Relaxed structures: Cs2PbZn2S4

In Cs2PbZn2S4, one S atom in 12 (3-fold site) was replaced by Cl, Sb or Te. All runs used one cell of 27 atoms, in which the atoms and the lattice relaxed.

Cl substituting for S (3-fold site) in Cs2PbZn2S4 (C2/m), 1 in 12, relaxed in r2SCAN:
27
Lattice="-2.8697 -4.0755 7.5367 5.5043 2.0414 7.5807 -8.3681 6.1093 -0.0421" pbc="T T T"
Zn -2.976 2.026 0.236
S -1.268 2.038 1.722
Cs -3.462 0.008 3.589
Cs -3.477 4.058 3.567
Cs 0.61 0.019 3.97
S -1.533 2.041 5.839
S -1.6 -2.03 5.851
S -6.051 0.009 6.429
S -6.015 4.056 6.428
S 2.461 2.044 6.45
Zn 0.135 -1.783 7.228
Zn 0.156 2.04 7.35
Pb -2.836 0.024 7.542
Zn -5.7 2.027 7.592
Pb 5.349 2.047 7.573
Pb -2.851 4.048 7.567
Zn 2.541 0.019 7.819
S 0.281 0.039 8.705
Cl -8.201 2.077 8.714
S 0.253 4.042 8.71
S -4.223 2.032 9.277
S -4.116 6.115 9.265
Cs -6.336 4.094 11.073
Cs -2.251 -0.013 11.456
Cs -2.294 4.063 11.55
S -4.5 2.029 13.377
Zn -2.758 1.74 14.725

Cl substituting for S (3-fold site) in Cs2PbZn2S4 (C2/m), 1 in 12, relaxed in PBEsol:
27
Lattice="-2.8217 -4.0296 7.4202 5.4031 2.013 7.4572 -8.2223 6.0398 -0.0396" pbc="T T T"
Zn -2.92 1.992 0.235
S -1.238 2.016 1.739
Cs -3.411 0.005 3.511
Cs -3.41 4.007 3.501
Cs 0.579 0.021 3.915
S -1.601 -2.021 5.716
S -1.558 2.014 5.71
S -5.898 0.005 6.309
S 2.403 2.011 6.331
S -5.885 4.019 6.311
Zn 0.122 -1.77 7.096
Zn 0.123 2.013 7.222
Pb -2.801 0.011 7.44
Pb 5.274 2.012 7.447
Zn -5.575 2.008 7.482
Pb -2.795 4.012 7.456
Zn 2.495 0.017 7.696
Cl -8.043 2.016 8.544
S 0.228 0.029 8.582
S 0.214 3.998 8.584
S -4.115 2.008 9.175
S -4.046 6.04 9.165
Cs -6.231 4.043 10.884
Cs -2.225 -0.019 11.314
Cs -2.251 4.016 11.384
S -4.434 2.014 13.131
Zn -2.706 1.758 14.506

Sb substituting for S (3-fold site) in Cs2PbZn2S4 (C2/m), 1 in 12, spin-polarized, relaxed in r2SCAN:
27
Lattice="-2.7925 -4.1282 7.7448 5.2406 2.0554 7.7387 -8.0427 6.1962 -0.0001" pbc="T T T"
S -1.172 1.99 1.685
Cs -3.403 -0.002 3.543
Cs -3.305 4.006 3.659
Cs 0.436 -0.002 4.32
S -1.616 -2.072 6.038
S -1.683 2.073 5.987
S -5.641 -0.041 6.529
S 2.296 2.06 6.558
S -5.66 4.167 6.55
Zn 0.046 2.074 7.494
Zn -7.93 4.182 7.588
Pb -2.826 -0.001 7.725
Pb -2.812 4.148 7.724
Pb -10.711 2.055 7.838
Zn -5.672 2.067 7.8
Zn 2.374 0.045 7.908
Zn 2.378 4.068 7.889
S 0.129 0.068 8.827
S 0.132 4.068 8.826
Sb -8.053 2.059 9.196
S -3.985 6.253 9.448
S -4.098 2.07 9.461
Cs -6.11 4.231 11.49
Cs -2.203 -0.036 11.826
Cs -2.197 4.148 11.851
S -4.371 2.046 13.723
Zn -2.667 2.002 15.284

Sb substituting for S (3-fold site) in Cs2PbZn2S4 (C2/m), 1 in 12, spin-polarized, relaxed in PBEsol:
27
Lattice="-2.7586 -4.0778 7.6135 5.166 2.0309 7.604 -7.9327 6.1193 0.0037" pbc="T T T"
S -1.146 1.973 1.688
Cs -3.346 0 3.469
Cs -3.252 3.958 3.582
Cs 0.429 -0.001 4.253
S -1.603 -2.048 5.899
S -1.666 2.048 5.853
S -5.558 -0.043 6.394
S 2.277 2.034 6.432
S -5.572 4.117 6.414
Zn 0.041 2.049 7.374
Zn -7.828 4.123 7.462
Pb -2.786 0.001 7.599
Pb -2.777 4.093 7.6
Pb -10.581 2.024 7.684
Zn -5.612 2.041 7.673
Zn 2.337 0.031 7.772
Zn 2.342 4.031 7.754
S 0.104 0.064 8.704
S 0.109 4.023 8.702
Sb -7.951 2.033 9.075
S -4.028 2.046 9.324
S -3.927 6.167 9.322
Cs -6.027 4.18 11.279
Cs -2.186 -0.036 11.644
Cs -2.178 4.096 11.665
S -4.327 2.023 13.455
Zn -2.641 1.985 15.024

Te substituting for S (3-fold site) in Cs2PbZn2S4 (C2/m), 1 in 12, relaxed in r2SCAN:
27
Lattice="-2.8153 -4.1327 7.7404 5.2752 2.0629 7.7343 -8.0917 6.197 0.0027" pbc="T T T"
S -1.188 2.014 1.728
Cs -3.411 0 3.569
Cs -3.303 4.06 3.642
Cs 0.47 0.026 4.258
S -1.62 -2.028 5.955
S -1.69 2.071 5.993
S -5.721 -0.01 6.617
S 2.272 2.066 6.596
S -5.739 4.14 6.628
Zn 0.027 2.072 7.505
Zn -8.024 4.258 7.481
Pb -2.817 -0.013 7.734
Pb 5.221 2.049 7.702
Pb -2.807 4.156 7.743
Zn -5.608 2.071 7.909
Zn 2.392 4.096 7.94
Zn 2.388 0.026 7.955
S 0.117 0.047 8.839
S 0.117 4.087 8.836
Te -8.114 2.057 9.086
S -3.969 2.072 9.496
S -4.011 6.236 9.481
Cs -6.108 4.188 11.413
Cs -2.206 -0.043 11.838
Cs -2.207 4.153 11.895
S -4.391 2.007 13.648
Zn -2.732 1.923 15.187

Te substituting for S (3-fold site) in Cs2PbZn2S4 (C2/m), 1 in 12, relaxed in PBEsol:
27
Lattice="-2.7763 -4.0834 7.6107 5.2006 2.038 7.604 -7.9781 6.123 0.0031" pbc="T T T"
S -1.159 1.992 1.733
Cs -3.353 0 3.5
Cs -3.252 4.014 3.571
Cs 0.46 0.025 4.194
S -1.607 -2.012 5.824
S -1.676 2.046 5.858
S -5.629 -0.011 6.481
S 2.251 2.04 6.467
S -5.645 4.091 6.493
Zn 0.017 2.047 7.383
Zn -7.914 4.206 7.356
Pb -2.777 -0.012 7.609
Pb 5.136 2.025 7.554
Pb -2.769 4.104 7.617
Zn 2.359 0.023 7.819
Zn -5.523 2.044 7.774
Zn 2.362 4.051 7.806
S 0.101 0.046 8.716
S 0.102 4.04 8.715
Te -8.005 2.032 8.95
S -3.905 2.047 9.372
S -3.943 6.16 9.358
Cs -6.019 4.135 11.205
Cs -2.185 -0.043 11.652
Cs -2.184 4.101 11.707
S -4.344 1.991 13.39
Zn -2.697 1.9 14.934
